Relaxed structures: K2RhF6

The outermost plane of K on both faces of a (10-10) film of K2RhF6 was replaced by Na, Rb or Cs. The film has 18 atoms in its cell. They relaxed, at the in-plane lattice that an earlier step gave it.

A (10-10) film of K2RhF6, about 10 Å thick, spin-polarized, relaxed in PBEsol:
18
Lattice="5.7128 0 0 0 4.6476 0 0 0 21.2458" pbc="T T F"
F 2.856 3.615 6.566
K 0 3.288 6.765
F 1.43 1.074 7.324
F 4.282 1.074 7.324
Rh 2.856 0.064 8.117
F 1.47 3.67 8.962
F 4.243 3.67 8.962
F 2.856 1.146 9.703
K 0 1.292 9.86
K 2.856 3.356 11.386
F 0 3.502 11.543
F 1.387 0.978 12.284
F 4.326 0.978 12.284
Rh 0 4.584 13.129
F 1.426 3.574 13.922
F 4.287 3.574 13.922
K 2.856 1.359 14.481
F 0 1.033 14.679

A (10-10) film of K2RhF6, about 10 Å thick, with Na for the outermost K, spin-polarized, relaxed in PBEsol:
18
Lattice="5.7128 0 0 0 4.6476 0 0 0 21.1195" pbc="T T F"
F 2.856 3.857 6.463
Na 0 3.134 7.085
F 1.424 1.305 7.34
F 4.289 1.305 7.34
Rh 2.856 0.235 8.035
F 1.453 3.787 8.802
F 4.26 3.787 8.802
F 2.856 1.212 9.701
K 0 1.223 9.888
K 2.856 3.424 11.232
F 0 3.436 11.419
F 1.403 0.861 12.318
F 4.309 0.861 12.318
Rh 0 4.412 13.085
F 1.432 3.343 13.78
F 4.28 3.343 13.78
Na 2.856 1.513 14.035
F 0 0.79 14.657

A (10-10) film of K2RhF6, about 10 Å thick, with Rb for the outermost K, spin-polarized, relaxed in PBEsol:
18
Lattice="5.7128 0 0 0 4.6476 0 0 0 21.1195" pbc="T T F"
Rb 0 3.284 6.513
F 2.856 3.604 6.482
F 1.443 1.054 7.269
F 4.269 1.054 7.269
Rh 2.856 0.029 8.06
F 1.475 3.631 8.898
F 4.238 3.631 8.898
F 2.856 1.1 9.654
K 0 1.301 9.775
K 2.856 3.347 11.345
F 0 3.547 11.466
F 1.381 1.016 12.221
F 4.332 1.016 12.221
Rh 0 4.618 13.059
F 1.413 3.594 13.85
F 4.3 3.594 13.85
F 0 1.044 14.637
Rb 2.856 1.363 14.606

A (10-10) film of K2RhF6, about 10 Å thick, with Cs for the outermost K, spin-polarized, relaxed in PBEsol:
18
Lattice="5.7128 0 0 0 4.6476 0 0 0 21.1195" pbc="T T F"
Cs 0 3.28 6.244
F 2.856 3.629 6.454
F 1.455 1.061 7.299
F 4.258 1.061 7.299
Rh 2.856 0.012 8.072
F 1.477 3.599 8.88
F 4.235 3.599 8.88
F 2.856 1.053 9.685
K 0 1.315 9.755
K 2.856 3.332 11.364
F 0 3.595 11.435
F 1.379 1.049 12.239
F 4.334 1.049 12.239
Rh 0 4.636 13.048
F 1.402 3.586 13.821
F 4.311 3.586 13.821
F 0 1.018 14.666
Cs 2.856 1.368 14.875
